Relaxed structures: GeSb2Te4

Biaxial strain was applied to GeSb2Te4 in the (0001) plane. Positive strain is tensile. Indices refer to the conventional cell of the ordered crystal (R-3m). The atoms and the rest of the lattice relaxed, so that the only stress is the imposed one.

GeSb2Te4 (R-3m), -1% biaxial strain in the (0001) plane, relaxed in PBEsol (VASP):
{"group": "R-3m", "cell": {"a": 4.204, "c": 39.273}, "sites": [["Ge", "3a", 0, 0, 0], ["Sb", "6c", 0, 0, 0.1416], ["Te", "6c", 0, 0, 0.292], ["Te", "6c", 0, 0, 0.4294]]}

GeSb2Te4 (R-3m), -0.5% biaxial strain in the (0001) plane, relaxed in PBEsol (VASP):
{"group": "R-3m", "cell": {"a": 4.225, "c": 39.038}, "sites": [["Ge", "3a", 0, 0, 0], ["Sb", "6c", 0, 0, 0.1416], ["Te", "6c", 0, 0, 0.2919], ["Te", "6c", 0, 0, 0.4295]]}

GeSb2Te4 (R-3m), +0.5% biaxial strain in the (0001) plane, relaxed in PBEsol (VASP):
{"group": "R-3m", "cell": {"a": 4.267, "c": 38.601}, "sites": [["Ge", "3a", 0, 0, 0], ["Sb", "6c", 0, 0, 0.1416], ["Te", "6c", 0, 0, 0.2919], ["Te", "6c", 0, 0, 0.4295]]}

GeSb2Te4 (R-3m), +1% biaxial strain in the (0001) plane, relaxed in PBEsol (VASP):
{"group": "R-3m", "cell": {"a": 4.289, "c": 38.362}, "sites": [["Ge", "3a", 0, 0, 0], ["Sb", "6c", 0, 0, 0.1417], ["Te", "6c", 0, 0, 0.2919], ["Te", "6c", 0, 0, 0.4296]]}

GeSb2Te4 (R-3m), +1% biaxial strain in the (0001) plane, other dimensions held, relaxed in PBEsol (VASP):
{"group": "R-3m", "cell": {"a": 4.289, "c": 38.821}, "sites": [["Ge", "3a", 0, 0, 0], ["Sb", "6c", 0, 0, 0.1414], ["Te", "6c", 0, 0, 0.2918], ["Te", "6c", 0, 0, 0.4297]]}
